BaSrV2O6 (P4/mmm)

The starting structure is that of SrVO3 (Pm-3m), with 1/2 of the Sr replaced by Ba in one ordered arrangement.

Structure relaxed by PBEsol in the program VASP. Relaxed separately: the machine-learned potential PET-OMat-S.

Computing times, on virtual CPUs of a shared server
Method | k-points | One run
PBEsol (VASP) | 9×9×4 | 3.2 min on 1 CPU
r2SCAN (VASP) | 9×9×4 | 4 min on 2 CPUs
PET-OMat-S | n/a | under 1 s on 1 CPU
One run is the wall time to compute the 10-atom cell from scratch, at fixed geometry with those k-points, plus any analysis of its bands, orbitals and charges, which differs between methods.

A machine-learned potential finds that this structure, once disturbed, distorts and gains at least 10 meV per atom. The density of states is a broadened average over interpolated bands, and can be 20% or more from the value at the Fermi level itself.

Formation energy (eV/atom): PBEsol gives −2.844
Volume per atom (Å³): PBEsol gives 11.54, PET-OMat-S gives 12.41
Bulk modulus (GPa): PET-OMat-S gives 158
Density of states at E_F (states/eV per atom): PBEsol gives 0.35

It has no band gap in PBEsol, and the states at the Fermi level are mainly V d.

At 0 K, PET-OMat-S finds it unstable, with imaginary vibration at the zone centre (down to 245i cm⁻¹).

data_BaSrV2O6
_symmetry_space_group_name_H-M 'P4/mmm'
_symmetry_Int_Tables_number 123
_cell_length_a 3.869
_cell_length_b 3.869
_cell_length_c 7.71
_cell_angle_alpha 90
_cell_angle_beta 90
_cell_angle_gamma 90
loop_
_atom_site_label
_atom_site_fract_x
_atom_site_fract_y
_atom_site_fract_z
O1 0 0.5 0.2411
O2 0.5 0.5 0
O3 0.5 0.5 0.5
V1 0.5 0.5 0.2438
Sr1 0 0 0
Ba1 0 0 0.5